Relaxed structures: OsSi

In OsSi, one Os atom in 16 was replaced by Cu or Ru. All runs used one cell of 32 atoms, in which the atoms and the lattice relaxed.

OsSi (Pm-3m), relaxed in r2SCAN+SOC (our DFT code):
{"group": "Pm-3m", "cell": {"a": 2.936}, "sites": [["Os", "1a", 0, 0, 0], ["Si", "1b", 0.5, 0.5, 0.5]]}

OsSi (Pm-3m), relaxed in rMS-RPBEl (VASP):
{"group": "Pm-3m", "cell": {"a": 2.939}, "sites": [["Os", "1a", 0, 0, 0], ["Si", "1b", 0.5, 0.5, 0.5]]}

OsSi (Pm-3m), relaxed in HSE06 (our DFT code):
{"group": "Pm-3m", "cell": {"a": 2.928}, "sites": [["Os", "1a", 0, 0, 0], ["Si", "1b", 0.5, 0.5, 0.5]]}

Cu substituting for Os in OsSi (Pm-3m), 1 in 16, relaxed in r2SCAN (our DFT code):
{"group": "Fm-3m", "cell": {"a": 11.74}, "sites": [["Cu", "4a", 0, 0, 0], ["Os", "4b", 0, 0, 0.5], ["Os", "8c", 0.25, 0.25, 0.25], ["Os", "24d", 0, 0.25, 0.25], ["Os", "24e", 0, 0, 0.249], ["Si", "32f", 0.1238, 0.1238, 0.1238], ["Si", "32f", 0.1256, 0.1256, 0.3744]]}

Cu substituting for Os in OsSi (Pm-3m), 1 in 16, relaxed in PBEsol (GPAW):
{"group": "Fm-3m", "cell": {"a": 11.744}, "sites": [["Cu", "4a", 0, 0, 0], ["Os", "4b", 0, 0, 0.5], ["Os", "8c", 0.25, 0.25, 0.25], ["Os", "24d", 0, 0.25, 0.25], ["Os", "24e", 0, 0, 0.249], ["Si", "32f", 0.1241, 0.1241, 0.1241], ["Si", "32f", 0.1256, 0.1256, 0.3744]]}

Cu substituting for Os in OsSi (Pm-3m), 1 in 16, relaxed in r2SCAN+SOC (our DFT code):
{"group": "Fm-3m", "cell": {"a": 11.74}, "sites": [["Cu", "4a", 0, 0, 0], ["Os", "4b", 0, 0, 0.5], ["Os", "8c", 0.25, 0.25, 0.25], ["Os", "24d", 0, 0.25, 0.25], ["Os", "24e", 0, 0, 0.2492], ["Si", "32f", 0.1237, 0.1237, 0.1237], ["Si", "32f", 0.1257, 0.1257, 0.3743]]}

Cu substituting for Os in OsSi (Pm-3m), 1 in 16, relaxed in rMS-RPBEl (VASP):
{"group": "Fm-3m", "cell": {"a": 11.751}, "sites": [["Cu", "4a", 0, 0, 0], ["Os", "4b", 0, 0, 0.5], ["Os", "8c", 0.25, 0.25, 0.25], ["Os", "24d", 0, 0.25, 0.25], ["Os", "24e", 0, 0, 0.2491], ["Si", "32f", 0.1239, 0.1239, 0.1239], ["Si", "32f", 0.1256, 0.1256, 0.3744]]}

Cu substituting for Os in OsSi (Pm-3m), 1 in 16, relaxed in HSE06 (our DFT code):
{"group": "Fm-3m", "cell": {"a": 11.71}, "sites": [["Cu", "4a", 0, 0, 0], ["Os", "4b", 0, 0, 0.5], ["Os", "8c", 0.25, 0.25, 0.25], ["Os", "24d", 0, 0.25, 0.25], ["Os", "24e", 0, 0, 0.2493], ["Si", "32f", 0.1239, 0.1239, 0.1239], ["Si", "32f", 0.1256, 0.1256, 0.3744]]}

Ru substituting for Os in OsSi (Pm-3m), 1 in 16, relaxed in r2SCAN (our DFT code):
{"group": "Fm-3m", "cell": {"a": 11.739}, "sites": [["Os", "4b", 0, 0, 0.5], ["Os", "8c", 0.25, 0.25, 0.25], ["Os", "24d", 0, 0.25, 0.25], ["Os", "24e", 0, 0, 0.2495], ["Ru", "4a", 0, 0, 0], ["Si", "32f", 0.1248, 0.1248, 0.1248], ["Si", "32f", 0.1252, 0.1252, 0.3748]]}

Ru substituting for Os in OsSi (Pm-3m), 1 in 16, relaxed in PBEsol (GPAW):
{"group": "Fm-3m", "cell": {"a": 11.74}, "sites": [["Os", "4b", 0, 0, 0.5], ["Os", "8c", 0.25, 0.25, 0.25], ["Os", "24d", 0, 0.25, 0.25], ["Os", "24e", 0, 0, 0.2496], ["Ru", "4a", 0, 0, 0], ["Si", "32f", 0.1248, 0.1248, 0.1248], ["Si", "32f", 0.1251, 0.1251, 0.3749]]}

Ru substituting for Os in OsSi (Pm-3m), 1 in 16, relaxed in r2SCAN+SOC (our DFT code):
{"group": "Fm-3m", "cell": {"a": 11.74}, "sites": [["Os", "4b", 0, 0, 0.5], ["Os", "8c", 0.25, 0.25, 0.25], ["Os", "24d", 0, 0.25, 0.25], ["Os", "24e", 0, 0, 0.2495], ["Ru", "4a", 0, 0, 0], ["Si", "32f", 0.1247, 0.1247, 0.1247], ["Si", "32f", 0.1252, 0.1252, 0.3748]]}

Ru substituting for Os in OsSi (Pm-3m), 1 in 16, relaxed in rMS-RPBEl (VASP):
{"group": "Fm-3m", "cell": {"a": 11.75}, "sites": [["Os", "4b", 0, 0, 0.5], ["Os", "8c", 0.25, 0.25, 0.25], ["Os", "24d", 0, 0.25, 0.25], ["Os", "24e", 0, 0, 0.2495], ["Ru", "4a", 0, 0, 0], ["Si", "32f", 0.1248, 0.1248, 0.1248], ["Si", "32f", 0.1251, 0.1251, 0.3749]]}

Ru substituting for Os in OsSi (Pm-3m), 1 in 16, relaxed in HSE06 (our DFT code):
{"group": "Fm-3m", "cell": {"a": 11.704}, "sites": [["Os", "4b", 0, 0, 0.5], ["Os", "8c", 0.25, 0.25, 0.25], ["Os", "24d", 0, 0.25, 0.25], ["Os", "24e", 0, 0, 0.2494], ["Ru", "4a", 0, 0, 0], ["Si", "32f", 0.1247, 0.1247, 0.1247], ["Si", "32f", 0.1252, 0.1252, 0.3748]]}
